Relaxed structures: PdAl2

In PdAl2, one Al atom in 16 (10-fold site) was replaced by Ga, Ge or Cd. All runs used one cell of 24 atoms, in which the atoms and the lattice relaxed.

PdAl2 (Pnma), relaxed in HSE06:
{"group": "Pnma", "cell": {"a": 5.352, "b": 4.156, "c": 8.095}, "sites": [["Al", "4c", 0.0775, 0.75, 0.8242], ["Al", "4c", 0.1666, 0.75, 0.4683], ["Pd", "4c", 0.2329, 0.75, 0.1546]]}

PdAl2 (Pnma), relaxed in HISS:
{"group": "Pnma", "cell": {"a": 5.289, "b": 4.171, "c": 8.074}, "sites": [["Al", "4c", 0.0805, 0.75, 0.8227], ["Al", "4c", 0.1675, 0.75, 0.4685], ["Pd", "4c", 0.2291, 0.75, 0.1539]]}

Ga substituting for Al (10-fold site) in PdAl2 (Pnma), 1 in 16, relaxed in r2SCAN:
24
Lattice="-5.4895 4.0905 -0.0628 5.4895 4.0905 0.0628 -0.0926 4.0905 -8.0846" pbc="T T T"
Al -3.695 7.174 -7.869
Al 1.795 7.142 -7.806
Pd -1.375 7.114 -6.814
Pd 4.115 7.202 -6.751
Al 0.318 5.113 -6.717
Al 0.336 9.204 -6.622
Al -2.429 9.204 -5.564
Al -2.435 5.113 -5.354
Pd -4.121 7.121 -5.351
Pd 1.368 7.196 -5.288
Al -0.947 3.089 -4.309
Al -0.947 7.137 -4.309
Al 0.952 5.113 -3.758
Al 0.692 9.204 -3.663
Pd 3.727 5.113 -2.882
Pd -1.369 5.113 -2.778
Al -3.204 7.073 -2.728
Al 2.286 7.244 -2.665
Al -0.383 2.884 -1.433
Al -0.383 7.342 -1.433
Pd -3.958 5.113 -1.275
Pd 1.134 5.113 -1.18
Al -1.631 5.113 -0.273
Ga 3.553 5.113 -0.258

Ga substituting for Al (10-fold site) in PdAl2 (Pnma), 1 in 16, relaxed in PBEsol:
24
Lattice="-5.5287 4.0573 -0.0687 5.5287 4.0573 0.0687 -0.102 4.0573 -8.0709" pbc="T T T"
Al -3.717 7.111 -7.859
Al 1.812 7.09 -7.79
Pd -1.406 7.056 -6.796
Al 0.304 5.072 -6.714
Pd 4.123 7.145 -6.728
Al 0.316 9.129 -6.621
Al 3.065 5.072 -5.475
Al -2.468 5.072 -5.352
Pd -4.169 7.061 -5.352
Pd 1.359 7.139 -5.284
Al -0.952 3.066 -4.305
Al -0.952 7.077 -4.305
Al 0.948 5.072 -3.751
Al 0.69 9.129 -3.65
Pd 3.756 5.072 -2.871
Pd -1.37 5.072 -2.762
Al -3.214 7.013 -2.732
Al 2.314 7.187 -2.664
Al -0.376 2.851 -1.418
Al -0.376 7.293 -1.418
Pd -3.976 5.072 -1.28
Pd 1.147 5.072 -1.191
Al -1.652 5.072 -0.272
Ga 3.57 5.072 -0.261

Ga substituting for Al (10-fold site) in PdAl2 (Pnma), 1 in 16, relaxed in HSE06:
24
Lattice="-5.5254 4.0646 -0.0699 5.5254 4.0646 0.0699 -0.1033 4.0646 -8.1147" pbc="T T T"
Al -3.716 7.133 -7.899
Al 1.809 7.093 -7.829
Pd -1.406 7.072 -6.827
Pd 4.119 7.154 -6.757
Al 0.299 5.081 -6.731
Al 0.319 9.145 -6.661
Al -2.462 9.145 -5.577
Al -2.471 5.081 -5.389
Pd -4.174 7.073 -5.389
Pd 1.351 7.153 -5.319
Al -0.951 3.077 -4.329
Al -0.951 7.085 -4.329
Al 0.954 5.081 -3.763
Al 0.683 9.145 -3.67
Pd 3.744 5.081 -2.897
Pd -1.364 5.081 -2.774
Al -3.212 7.02 -2.741
Al 2.313 7.206 -2.671
Al -0.376 2.859 -1.436
Al -0.376 7.302 -1.436
Pd -3.975 5.081 -1.291
Pd 1.156 5.081 -1.191
Al -1.654 5.081 -0.278
Ga 3.576 5.081 -0.264

Ga substituting for Al (10-fold site) in PdAl2 (Pnma), 1 in 16, relaxed in HISS:
24
Lattice="-5.4727 4.0759 -0.0641 5.4727 4.0759 0.0641 -0.0941 4.0759 -8.0915" pbc="T T T"
Al -3.679 7.156 -7.875
Al 1.793 7.11 -7.811
Pd -1.37 7.092 -6.813
Al 0.312 5.095 -6.703
Pd 4.103 7.174 -6.749
Al 0.339 9.171 -6.631
Al -2.422 9.171 -5.571
Al -2.43 5.095 -5.376
Pd -4.113 7.095 -5.365
Pd 1.36 7.17 -5.301
Al -0.941 3.084 -4.315
Al -0.941 7.106 -4.315
Al 0.951 5.095 -3.755
Al 0.684 9.171 -3.667
Pd 3.704 5.095 -2.889
Pd -1.36 5.095 -2.772
Al -3.19 7.042 -2.72
Al 2.283 7.223 -2.656
Al -0.388 2.871 -1.438
Al -0.388 7.319 -1.438
Pd -3.95 5.095 -1.283
Pd 1.137 5.095 -1.184
Al -1.633 5.095 -0.278
Ga 3.539 5.095 -0.258

Ge substituting for Al (10-fold site) in PdAl2 (Pnma), 1 in 16, relaxed in r2SCAN:
24
Lattice="-5.5756 4.0552 -0.065 5.5756 4.0552 0.065 -0.0961 4.0552 -8.0938" pbc="T T T"
Al -3.744 7.1 -7.868
Al 1.832 7.093 -7.803
Pd -1.419 7.032 -6.805
Al 0.345 5.069 -6.694
Pd 4.156 7.161 -6.74
Al 0.294 9.124 -6.626
Al -2.486 9.124 -5.578
Pd -4.21 7.046 -5.363
Al -2.501 5.069 -5.307
Pd 1.366 7.147 -5.298
Al -0.945 3.074 -4.318
Al -0.945 7.064 -4.318
Al 0.976 5.069 -3.749
Al 0.665 9.124 -3.646
Pd 3.751 5.069 -2.935
Pd -1.365 5.069 -2.752
Al -3.243 6.983 -2.776
Al 2.333 7.211 -2.711
Al -0.347 2.844 -1.447
Al -0.347 7.294 -1.447
Pd -4 5.069 -1.275
Pd 1.151 5.069 -1.169
Al -1.664 5.069 -0.264
Ge 3.618 5.069 -0.301

Ge substituting for Al (10-fold site) in PdAl2 (Pnma), 1 in 16, relaxed in PBEsol:
24
Lattice="-5.6345 4.0127 -0.055 5.6345 4.0127 0.055 -0.0828 4.0127 -8.0738" pbc="T T T"
Al -3.758 7.016 -7.834
Al 1.877 7.028 -7.779
Pd -1.432 6.965 -6.788
Al 0.345 5.016 -6.699
Pd 4.202 7.079 -6.733
Al 0.293 9.029 -6.631
Al 3.119 5.016 -5.481
Al -2.531 5.016 -5.318
Pd -4.261 6.976 -5.341
Pd 1.374 7.069 -5.286
Al -0.943 3.044 -4.314
Al -0.943 6.988 -4.314
Al 0.975 5.016 -3.744
Al 0.693 9.029 -3.641
Pd 3.838 5.016 -2.917
Al -3.248 6.92 -2.762
Pd -1.369 5.016 -2.736
Al 2.387 7.124 -2.707
Al -0.339 2.809 -1.417
Al -0.339 7.223 -1.417
Pd -4.037 5.016 -1.273
Pd 1.165 5.016 -1.191
Al -1.706 5.016 -0.262
Ge 3.644 5.016 -0.303

Ge substituting for Al (10-fold site) in PdAl2 (Pnma), 1 in 16, relaxed in HSE06:
24
Lattice="-5.6335 4.0148 -0.0556 5.6335 4.0148 0.0556 -0.083 4.0148 -8.1258" pbc="T T T"
Al -3.754 7.02 -7.884
Al 1.88 7.032 -7.829
Pd -1.441 6.962 -6.816
Pd 4.193 7.09 -6.76
Al 0.345 5.019 -6.728
Al 0.288 9.033 -6.669
Al 3.12 5.019 -5.524
Al -2.539 5.019 -5.351
Pd -4.265 6.979 -5.385
Pd 1.369 7.073 -5.329
Al -0.938 3.054 -4.341
Al -0.938 6.983 -4.341
Al 0.987 5.019 -3.755
Al 0.684 9.033 -3.661
Pd 3.818 5.019 -2.958
Al -3.248 6.914 -2.78
Pd -1.364 5.019 -2.746
Al 2.386 7.138 -2.724
Al -0.337 2.798 -1.439
Al -0.337 7.239 -1.439
Pd -4.027 5.019 -1.284
Pd 1.161 5.019 -1.183
Al -1.696 5.019 -0.267
Ge 3.653 5.019 -0.317

Ge substituting for Al (10-fold site) in PdAl2 (Pnma), 1 in 16, relaxed in HISS:
24
Lattice="-5.5522 4.0417 -0.0589 5.5522 4.0417 0.0589 -0.0866 4.0417 -8.1017" pbc="T T T"
Al -3.716 7.079 -7.87
Al 1.837 7.067 -7.811
Pd -1.403 7.008 -6.805
Al 0.346 5.052 -6.684
Pd 4.15 7.138 -6.746
Al 0.305 9.094 -6.631
Al -2.466 9.094 -5.586
Pd -4.183 7.026 -5.369
Al -2.488 5.052 -5.343
Pd 1.369 7.12 -5.31
Al -0.933 3.074 -4.324
Al -0.933 7.03 -4.324
Al 0.978 5.052 -3.746
Al 0.667 9.094 -3.653
Pd 3.732 5.052 -2.95
Al -3.223 6.959 -2.757
Pd -1.354 5.052 -2.743
Al 2.329 7.187 -2.698
Al -0.355 2.825 -1.451
Al -0.355 7.279 -1.451
Pd -3.984 5.052 -1.279
Pd 1.147 5.052 -1.17
Al -1.66 5.052 -0.266
Ge 3.598 5.052 -0.312

Cd substituting for Al (10-fold site) in PdAl2 (Pnma), 1 in 16, relaxed in r2SCAN:
24
Lattice="-5.2598 4.2003 -0.0179 5.2598 4.2003 0.0179 -0.0265 4.2003 -8.2118" pbc="T T T"
Al -3.553 7.377 -7.954
Al 1.707 7.323 -7.936
Pd 4.068 7.271 -6.873
Pd -1.191 7.43 -6.891
Al 0.4 5.25 -6.674
Al 0.451 9.451 -6.742
Al -2.206 5.25 -5.563
Al -2.213 9.451 -5.595
Pd -3.829 7.34 -5.374
Pd 1.431 7.361 -5.357
Al -0.905 3.159 -4.373
Al -0.905 7.342 -4.373
Al 0.904 5.25 -3.828
Al 0.883 9.451 -3.819
Pd 3.743 5.25 -2.987
Pd -1.466 5.25 -2.876
Al 2.182 3.152 -2.609
Al 2.182 7.349 -2.609
Al -0.437 3.134 -1.526
Al -0.437 7.367 -1.526
Pd -4.042 5.25 -1.268
Pd 1.04 5.25 -1.257
Al -1.684 5.25 -0.278
Cd 3.56 5.25 -0.253

Cd substituting for Al (10-fold site) in PdAl2 (Pnma), 1 in 16, relaxed in PBEsol:
24
Lattice="-5.3021 4.1625 -0.0169 5.3021 4.1625 0.0169 -0.0251 4.1625 -8.1973" pbc="T T T"
Al -3.56 7.302 -7.941
Al 1.742 7.267 -7.924
Pd -1.228 7.357 -6.86
Pd 4.074 7.212 -6.843
Al 0.386 5.203 -6.693
Al 0.429 9.366 -6.739
Al -2.248 5.203 -5.55
Al -2.249 9.366 -5.571
Pd -3.888 7.275 -5.381
Pd 1.414 7.294 -5.364
Al -0.907 3.139 -4.361
Al -0.907 7.267 -4.361
Al 0.914 5.203 -3.822
Al 0.871 9.366 -3.816
Pd 3.781 5.203 -2.974
Pd -1.441 5.203 -2.845
Al 2.217 3.117 -2.622
Al 2.217 7.289 -2.622
Al -0.419 3.095 -1.505
Al -0.419 7.311 -1.505
Pd -4.044 5.203 -1.277
Pd 1.072 5.203 -1.262
Al -1.695 5.203 -0.272
Cd 3.588 5.203 -0.258

Cd substituting for Al (10-fold site) in PdAl2 (Pnma), 1 in 16, relaxed in HSE06:
24
Lattice="-5.3318 4.1617 -0.0185 5.3318 4.1617 0.0185 -0.0276 4.1617 -8.2311" pbc="T T T"
Al -3.584 7.309 -7.967
Al 1.747 7.257 -7.948
Pd 4.082 7.202 -6.866
Pd -1.25 7.364 -6.885
Al 0.426 9.364 -6.777
Al 0.376 5.202 -6.696
Al -2.271 5.202 -5.569
Al -2.269 9.364 -5.589
Pd -3.92 7.273 -5.404
Pd 1.411 7.293 -5.386
Al -0.909 3.138 -4.389
Al -0.909 7.266 -4.389
Al 0.916 5.202 -3.826
Al 0.868 9.364 -3.83
Pd 3.811 5.202 -2.991
Pd -1.441 5.202 -2.858
Al 2.24 3.115 -2.63
Al 2.24 7.289 -2.63
Al -0.409 3.105 -1.522
Al -0.409 7.299 -1.522
Pd -4.067 5.202 -1.291
Pd 1.091 5.202 -1.268
Al -1.718 5.202 -0.28
Cd 3.616 5.202 -0.262

Cd substituting for Al (10-fold site) in PdAl2 (Pnma), 1 in 16, relaxed in HISS:
24
Lattice="-5.2874 4.17 -0.0182 5.2874 4.17 0.0182 -0.027 4.17 -8.2061" pbc="T T T"
Al -3.558 7.323 -7.942
Al 1.729 7.272 -7.924
Pd 4.068 7.216 -6.856
Pd -1.219 7.379 -6.874
Al 0.389 5.212 -6.672
Al 0.437 9.382 -6.747
Al -2.236 5.212 -5.558
Al -2.237 9.382 -5.58
Pd -3.87 7.289 -5.381
Pd 1.417 7.306 -5.363
Al -0.903 3.141 -4.376
Al -0.903 7.284 -4.376
Al 0.905 5.212 -3.815
Al 0.867 9.382 -3.818
Pd 3.772 5.212 -2.98
Pd -1.449 5.212 -2.857
Al 2.209 3.124 -2.615
Al 2.209 7.301 -2.615
Al -0.422 3.113 -1.521
Al -0.422 7.312 -1.521
Pd -4.051 5.212 -1.281
Pd 1.067 5.212 -1.263
Al -1.705 5.212 -0.28
Cd 3.583 5.212 -0.257
